Relaxed structures: AgInO2

Biaxial strain was applied to AgInO2 in the (0001) plane. Positive strain is tensile. The atoms and the rest of the lattice relaxed, so that the only stress is the imposed one.

AgInO2 (R-3m), -0.5% biaxial strain in the (0001) plane, relaxed in PBE (VASP):
{"group": "R-3m", "cell": {"a": 3.323, "c": 19.138}, "sites": [["Ag", "3a", 0, 0, 0], ["In", "3b", 0, 0, 0.5], ["O", "6c", 0, 0, 0.1097]]}

AgInO2 (R-3m), -0.5% biaxial strain in the (0001) plane, relaxed in SCAN (VASP):
{"group": "R-3m", "cell": {"a": 3.263, "c": 18.949}, "sites": [["Ag", "3a", 0, 0, 0], ["In", "3b", 0, 0, 0.5], ["O", "6c", 0, 0, 0.1094]]}

AgInO2 (R-3m), +0.5% biaxial strain in the (0001) plane, relaxed in PBE (VASP):
{"group": "R-3m", "cell": {"a": 3.356, "c": 19.037}, "sites": [["Ag", "3a", 0, 0, 0], ["In", "3b", 0, 0, 0.5], ["O", "6c", 0, 0, 0.1102]]}

AgInO2 (R-3m), +0.5% biaxial strain in the (0001) plane, relaxed in SCAN (VASP):
{"group": "R-3m", "cell": {"a": 3.295, "c": 18.84}, "sites": [["Ag", "3a", 0, 0, 0], ["In", "3b", 0, 0, 0.5], ["O", "6c", 0, 0, 0.1099]]}

AgInO2 (R-3m), +1% biaxial strain in the (0001) plane, relaxed in PBE (VASP):
{"group": "R-3m", "cell": {"a": 3.373, "c": 18.986}, "sites": [["Ag", "3a", 0, 0, 0], ["In", "3b", 0, 0, 0.5], ["O", "6c", 0, 0, 0.1105]]}

AgInO2 (R-3m), +1% biaxial strain in the (0001) plane, relaxed in SCAN (VASP):
{"group": "R-3m", "cell": {"a": 3.312, "c": 18.786}, "sites": [["Ag", "3a", 0, 0, 0], ["In", "3b", 0, 0, 0.5], ["O", "6c", 0, 0, 0.1102]]}

AgInO2 (R-3m), +1% biaxial strain in the (0001) plane, other dimensions held, relaxed in PBE (VASP):
{"group": "R-3m", "cell": {"a": 3.373, "c": 19.088}, "sites": [["Ag", "3a", 0, 0, 0], ["In", "3b", 0, 0, 0.5], ["O", "6c", 0, 0, 0.1103]]}

AgInO2 (R-3m), +1% biaxial strain in the (0001) plane, other dimensions held, relaxed in SCAN (VASP):
{"group": "R-3m", "cell": {"a": 3.312, "c": 18.895}, "sites": [["Ag", "3a", 0, 0, 0], ["In", "3b", 0, 0, 0.5], ["O", "6c", 0, 0, 0.1101]]}
